Relaxed structures: In3GaP4

One point defect at a time was put into In3GaP4: In-on-Ga antisite; Ga-on-P antisite. The perfect cell has 32 atoms. Its lattice was held, and the atoms relaxed.

A neutral In-on-Ga antisite in In3GaP4 (P-43m), 32-atom cell, relaxed in PBE (VASP):
{"group": "I-43m", "cell": {"a": 11.688}, "sites": [["Ga", "6b", 0, 0, 0.5], ["In", "2a", 0, 0, 0], ["In", "24g", 0.0001, 0.2523, 0.2523], ["P", "8c", 0.1268, 0.1268, 0.1268], ["P", "24g", 0.1185, 0.1185, 0.6201]]}

A neutral Ga-on-P antisite in In3GaP4 (P-43m), 32-atom cell, spin-polarized, relaxed in PBE (VASP):
{"group": "R3m", "cell": {"a": 16.53, "c": 10.122}, "sites": [["Ga", "3a", 0, 0, 0.7394], ["Ga", "3a", 0, 0, 0.9785], ["Ga", "9b", 0.0007, 0.5003, 0.7513], ["In", "9b", 0.0841, 0.1681, 0.4145], ["In", "9b", 0.1678, 0.0839, 0.09], ["In", "18c", 0.0002, 0.2493, 0.7504], ["P", "9b", 0.0805, 0.161, 0.6658], ["P", "9b", 0.167, 0.334, 0.3223], ["P", "9b", 0.175, 0.0875, 0.3409], ["P", "18c", 0.0073, 0.2537, 0.0042]]}
